Relaxed structures: AlP

In AlP, one Al atom in 27 was replaced by B, Ni or Se. All runs used one cell of 54 atoms, in which the atoms and the lattice relaxed.

AlP (F-43m), relaxed in r2SCAN+rVV10 (our DFT code):
{"group": "F-43m", "cell": {"a": 5.47}, "sites": [["Al", "4a", 0, 0, 0], ["P", "4d", 0.25, 0.25, 0.75]]}

AlP (F-43m), relaxed in r2SCANh (our DFT code):
{"group": "F-43m", "cell": {"a": 5.472}, "sites": [["Al", "4a", 0, 0, 0], ["P", "4d", 0.25, 0.25, 0.75]]}

B substituting for Al in AlP (F-43m), 1 in 27, relaxed in r2SCAN (our DFT code):
{"group": "F-43m", "cell": {"a": 16.34}, "sites": [["Al", "16e", 0.1667, 0.1667, 0.6667], ["Al", "16e", 0.1669, 0.1669, 0.3331], ["Al", "24f", 0, 0, 0.3334], ["Al", "48h", 0.0002, 0.1641, 0.8359], ["B", "4a", 0, 0, 0], ["P", "4d", 0.25, 0.25, 0.75], ["P", "16e", 0.0739, 0.0739, 0.0739], ["P", "16e", 0.0835, 0.0835, 0.4165], ["P", "24g", 0.0827, 0.25, 0.25], ["P", "48h", 0.0833, 0.0833, 0.75]]}

B substituting for Al in AlP (F-43m), 1 in 27, relaxed in PBEsol (our DFT code):
{"group": "F-43m", "cell": {"a": 16.312}, "sites": [["Al", "16e", 0.1667, 0.1667, 0.6667], ["Al", "16e", 0.167, 0.167, 0.333], ["Al", "24f", 0, 0, 0.3334], ["Al", "48h", 0, 0.1639, 0.1639], ["B", "4a", 0, 0, 0], ["P", "4d", 0.25, 0.25, 0.75], ["P", "16e", 0.0733, 0.0733, 0.0733], ["P", "16e", 0.0835, 0.0835, 0.4165], ["P", "24g", 0.0825, 0.25, 0.25], ["P", "48h", 0.0833, 0.0833, 0.75]]}

B substituting for Al in AlP (F-43m), 1 in 27, relaxed in r2SCAN+rVV10 (our DFT code):
{"group": "F-43m", "cell": {"a": 16.312}, "sites": [["Al", "16e", 0.1667, 0.1667, 0.6667], ["Al", "16e", 0.1669, 0.1669, 0.3331], ["Al", "24f", 0, 0, 0.3334], ["Al", "48h", 0.0001, 0.1641, 0.8359], ["B", "4a", 0, 0, 0], ["P", "4d", 0.25, 0.25, 0.75], ["P", "16e", 0.0738, 0.0738, 0.0738], ["P", "16e", 0.0835, 0.0835, 0.4165], ["P", "24g", 0.0827, 0.25, 0.25], ["P", "48h", 0.0833, 0.0833, 0.75]]}

B substituting for Al in AlP (F-43m), 1 in 27, relaxed in r2SCANh (our DFT code):
{"group": "F-43m", "cell": {"a": 16.318}, "sites": [["Al", "16e", 0.1667, 0.1667, 0.6667], ["Al", "16e", 0.1669, 0.1669, 0.3331], ["Al", "24f", 0, 0, 0.3334], ["Al", "48h", 0.0002, 0.1641, 0.8359], ["B", "4a", 0, 0, 0], ["P", "4d", 0.25, 0.25, 0.75], ["P", "16e", 0.0739, 0.0739, 0.0739], ["P", "16e", 0.0835, 0.0835, 0.4165], ["P", "24g", 0.0827, 0.25, 0.25], ["P", "48h", 0.0833, 0.0833, 0.75]]}

B substituting for Al in AlP (F-43m), 1 in 27, relaxed in HSE06 (VASP):
{"group": "F-43m", "cell": {"a": 16.311}, "sites": [["Al", "16e", 0.1667, 0.1667, 0.6667], ["Al", "16e", 0.1669, 0.1669, 0.3331], ["Al", "24f", 0, 0, 0.3334], ["Al", "48h", 0.0001, 0.164, 0.836], ["B", "4a", 0, 0, 0], ["P", "4d", 0.25, 0.25, 0.75], ["P", "16e", 0.0736, 0.0736, 0.0736], ["P", "16e", 0.0835, 0.0835, 0.4165], ["P", "24g", 0.0826, 0.25, 0.25], ["P", "48h", 0.0833, 0.0833, 0.75]]}

Ni substituting for Al in AlP (F-43m), 1 in 27, spin-polarized, relaxed in r2SCAN (our DFT code):
{"group": "F-43m", "cell": {"a": 16.409}, "sites": [["Al", "16e", 0.1667, 0.1667, 0.6667], ["Al", "16e", 0.1667, 0.1667, 0.3333], ["Al", "24f", 0, 0, 0.3333], ["Al", "48h", 0.0001, 0.1659, 0.8341], ["Ni", "4a", 0, 0, 0], ["P", "4d", 0.25, 0.25, 0.75], ["P", "16e", 0.0806, 0.0806, 0.0806], ["P", "16e", 0.0833, 0.0833, 0.4167], ["P", "24g", 0.0832, 0.25, 0.25], ["P", "48h", 0.0833, 0.0833, 0.75]]}

Ni substituting for Al in AlP (F-43m), 1 in 27, spin-polarized, relaxed in PBEsol (our DFT code) (doubtful):
{"group": "F-43m", "cell": {"a": 16.366}, "sites": [["Al", "16e", 0.1667, 0.1667, 0.6667], ["Al", "16e", 0.1667, 0.1667, 0.3333], ["Al", "24f", 0, 0, 0.3333], ["Al", "48h", 0.0002, 0.1653, 0.1653], ["Ni", "4a", 0, 0, 0], ["P", "4d", 0.25, 0.25, 0.75], ["P", "16e", 0.0786, 0.0786, 0.0786], ["P", "16e", 0.0833, 0.0833, 0.4167], ["P", "24g", 0.0832, 0.25, 0.25], ["P", "48h", 0.0832, 0.0832, 0.7501]]}

Ni substituting for Al in AlP (F-43m), 1 in 27, spin-polarized, relaxed in r2SCAN+rVV10 (our DFT code):
{"group": "F-43m", "cell": {"a": 16.379}, "sites": [["Al", "16e", 0.1667, 0.1667, 0.6667], ["Al", "16e", 0.1667, 0.1667, 0.3333], ["Al", "24f", 0, 0, 0.3333], ["Al", "48h", 0.0001, 0.1658, 0.8342], ["Ni", "4a", 0, 0, 0], ["P", "4d", 0.25, 0.25, 0.75], ["P", "16e", 0.0804, 0.0804, 0.0804], ["P", "16e", 0.0834, 0.0834, 0.4166], ["P", "24g", 0.0832, 0.25, 0.25], ["P", "48h", 0.0833, 0.0833, 0.75]]}

Ni substituting for Al in AlP (F-43m), 1 in 27, spin-polarized, relaxed in r2SCANh (our DFT code):
{"group": "F-43m", "cell": {"a": 16.39}, "sites": [["Al", "16e", 0.1667, 0.1667, 0.6667], ["Al", "16e", 0.1667, 0.1667, 0.3333], ["Al", "24f", 0, 0, 0.3333], ["Al", "48h", 0.0002, 0.166, 0.834], ["Ni", "4a", 0, 0, 0], ["P", "4d", 0.25, 0.25, 0.75], ["P", "16e", 0.0808, 0.0808, 0.0808], ["P", "16e", 0.0834, 0.0834, 0.4166], ["P", "24g", 0.0832, 0.25, 0.25], ["P", "48h", 0.0833, 0.0833, 0.75]]}

Ni substituting for Al in AlP (F-43m), 1 in 27, spin-polarized, relaxed in HSE06 (VASP):
{"group": "F-43m", "cell": {"a": 16.388}, "sites": [["Al", "16e", 0.1667, 0.1667, 0.6667], ["Al", "16e", 0.1667, 0.1667, 0.3333], ["Al", "24f", 0, 0, 0.3333], ["Al", "48h", 0.0002, 0.166, 0.834], ["Ni", "4a", 0, 0, 0], ["P", "4d", 0.25, 0.25, 0.75], ["P", "16e", 0.0811, 0.0811, 0.0811], ["P", "16e", 0.0833, 0.0833, 0.4167], ["P", "24g", 0.0832, 0.25, 0.25], ["P", "48h", 0.0833, 0.0833, 0.75]]}

Se substituting for Al in AlP (F-43m), 1 in 27, spin-polarized, relaxed in r2SCAN (our DFT code):
{"group": "F-43m", "cell": {"a": 16.474}, "sites": [["Al", "16e", 0.1666, 0.1666, 0.3334], ["Al", "16e", 0.1667, 0.1667, 0.6667], ["Al", "24f", 0, 0, 0.3334], ["Al", "48h", 0.0009, 0.1679, 0.8321], ["P", "4d", 0.25, 0.25, 0.75], ["P", "16e", 0.0833, 0.0833, 0.4167], ["P", "16e", 0.0894, 0.0894, 0.0894], ["P", "24g", 0.0836, 0.25, 0.25], ["P", "48h", 0.0833, 0.0833, 0.7498], ["Se", "4a", 0, 0, 0]]}

Se substituting for Al in AlP (F-43m), 1 in 27, spin-polarized, relaxed in PBEsol (our DFT code):
{"group": "F-43m", "cell": {"a": 16.442}, "sites": [["Al", "16e", 0.1665, 0.1665, 0.3335], ["Al", "16e", 0.1667, 0.1667, 0.6667], ["Al", "24f", 0, 0, 0.3335], ["Al", "48h", 0.0011, 0.1679, 0.8321], ["P", "4d", 0.25, 0.25, 0.75], ["P", "16e", 0.0833, 0.0833, 0.4167], ["P", "16e", 0.0887, 0.0887, 0.0887], ["P", "24g", 0.0837, 0.25, 0.25], ["P", "48h", 0.0833, 0.0833, 0.7497], ["Se", "4a", 0, 0, 0]]}

Se substituting for Al in AlP (F-43m), 1 in 27, spin-polarized, relaxed in r2SCAN+rVV10 (our DFT code):
{"group": "F-43m", "cell": {"a": 16.444}, "sites": [["Al", "16e", 0.1666, 0.1666, 0.3334], ["Al", "16e", 0.1667, 0.1667, 0.6667], ["Al", "24f", 0, 0, 0.3335], ["Al", "48h", 0.001, 0.1679, 0.8321], ["P", "4d", 0.25, 0.25, 0.75], ["P", "16e", 0.0833, 0.0833, 0.4167], ["P", "16e", 0.0893, 0.0893, 0.0893], ["P", "24g", 0.0836, 0.25, 0.25], ["P", "48h", 0.0833, 0.0833, 0.7498], ["Se", "4a", 0, 0, 0]]}
